Magnetic moments of MnFe3P2 (Pm)

The starting structure is Materials Project mp-1221737.

VASP relaxed the atoms and the lattice in PBE, with PBE PAW potentials (P, Mn_pv, Fe_pv), a 520 eV cutoff, Gaussian smearing of 0.1 eV and 5×8×3 k-points along the computed cell's own vectors. The spins are collinear and spin–orbit coupling is left out, so no moment has an orbital part. An atom's moment is the part within a sphere round it, so the atoms' moments needn't add up to the cell's. In a test, such moments on V to Ni lay typically 0.2 to 0.4 μB from measured ordered moments. In a test, a search of spin orders like the one below ended with antiparallel spins for three in four known antiferromagnets, and with parallel ones for seven in eight ferromagnets.

Computing times, on virtual CPUs of a shared Intel Xeon server
Method | k-points | Work | Runs | Total CPU time
PBE (VASP) | 5×8×3 | 1 cell of 18 atoms, relaxed | 6 | 12 h
A total includes any relaxation, mostly from another method's geometry, and further runs for band edges, spin states, other properties or references, whose cells and meshes can differ.

The PBE formation energy is against the pure elements, each relaxed by the same method, and has no fitted corrections. In a test on known compounds, such values lay typically 0.05 eV per atom from measured enthalpies, and over 0.18 in one case of ten. It doesn't show whether the crystal is stable against other compounds.

Property | Method and value
Net spin moment of the 18-atom cell | PBE gives 21.04 μB
Formation energy | PBE gives −0.508 eV/atom
Volume | PBE gives 11.29 Å³ per atom

In PBE the state given has parallel spins, and no gap or one of under 0.1 eV. Its spins started with sizes of 4 μB on Mn and 3 μB on Fe. The crystal was first relaxed from a start with parallel spins, and two other patterns of signs were then tried at that geometry. The first state is the one given. The nearest other had antiparallel spins that don't cancel, with a net moment of 11.34 μB for this cell, and lay 16 meV per atom of Fe or Mn above it. An order that wasn't tried may lie lower. The relaxation kept the symmetry of the atoms and their starting spins. Any distortions of under 0.02 Å were then averaged out.

The crystal is monoclinic, Pm (No. 6), with a = 5.878 Å, b = 3.390 Å, c = 10.200 Å, β = 90.1°. These and the sites are of the conventional cell, and the computed one has 18 atoms.

Element | Site | Position | Spin moment in PBE (μB)
P | 1a | 0.0024, 0, 0.6641 | −0.08
P | 1a | 0.5019, 0, 0.1674 | −0.06
P | 1a | 0.5026, 0, 0.8330 | −0.08
P | 1a | 0.0027, 0, 0.3321 | −0.06
P | 1b | 0.9928, 1/2, 0.0072 | −0.06
P | 1b | 0.4939, 1/2, 0.4981 | −0.04
Mn | 1b | 0.4052, 1/2, 0.9998 | 2.85
Mn | 1b | 0.9079, 1/2, 0.4966 | 2.83
Mn | 1b | 0.8011, 1/2, 0.7951 | 2.84
Fe | 1b | 0.3002, 1/2, 0.2945 | 2.24
Fe | 1b | 0.2959, 1/2, 0.7039 | 2.29
Fe | 1b | 0.7960, 1/2, 0.2068 | 2.21
Fe | 1a | 0.7452, 0, 0.0018 | 0.89
Fe | 1a | 0.2458, 0, 0.4986 | 0.86
Fe | 1a | 0.6260, 0, 0.6268 | 1.20
Fe | 1a | 0.1274, 0, 0.1282 | 0.86
Fe | 1a | 0.1262, 0, 0.8739 | 1.44
Fe | 1a | 0.6269, 0, 0.3724 | 1.05